Computed properties of Ce3SnS8 (Pm-3m)

This crystal was built from CeO2 (Fm-3m) by replacing O by S, then replacing 25% of the Ce by Sn in an ordered pattern.

How was it computed?
VASP relaxed the cell in r2SCAN, with PBE PAW potentials (S, Sn_d, Ce), a 500 eV cutoff, Gaussian smearing of 0.1 eV. A copy was also relaxed with PBEsol (VASP), the machine-learned potential SevenNet-0 and MS1 (VASP).

Computing times, on virtual CPUs of a shared Intel Xeon server
Method | k-points | One run
r2SCAN (VASP) | 5×5×5 | not given
r2SCAN (GPAW) | 5×5×5 | 39 min on 8 CPUs
PBEsol (VASP) | 5×5×5 | not given
MS1 (VASP) | 5×5×5 | not given
SevenNet-0 | n/a | under 1 s on 1 CPU
One run is the wall time to compute the 12-atom cell from scratch, at fixed geometry with those k-points, plus any analysis of its bands, orbitals and charges, which differs between methods.

A machine-learned potential finds that this structure, once disturbed, distorts and gains at least 101 meV per atom. The formation energy's elemental references include the S8 molecule. MS1 is a meta-GGA “made simple”, with one fitted parameter. The density of states is a broadened average over interpolated bands, and can be 20% or more from the value at the Fermi level itself.

What does the calculation predict?
Property | Method and value
Formation energy (eV/atom) | r2SCAN gives −1.468, PBEsol gives −1.314, SevenNet-0 gives −1.322, MS1 gives −1.300
Volume per atom (Å³) | r2SCAN gives 23.31, PBEsol gives 22.48, SevenNet-0 gives 23.36, MS1 gives 23.43
Bulk modulus (GPa) | SevenNet-0 gives 69
Density of states within 0.4 eV of E_F (states/eV per atom) | r2SCAN gives 0.65, PBEsol gives 0.67, MS1 gives 0.61

It has no band gap in r2SCAN, and the states at the Fermi level are mainly S p and Ce f.

What is known of its stability?
At 0 K, SevenNet-0 finds it unstable, with imaginary vibration at the zone centre (down to 118i cm⁻¹).

Where are the atoms?
The crystal is cubic, Pm-3m (No. 221), with a = 6.540 Å. Its sites are S 8g (0.250, 0.250, 0.250); Sn 1a (0, 0, 0); Ce 3c (0, 1/2, 1/2).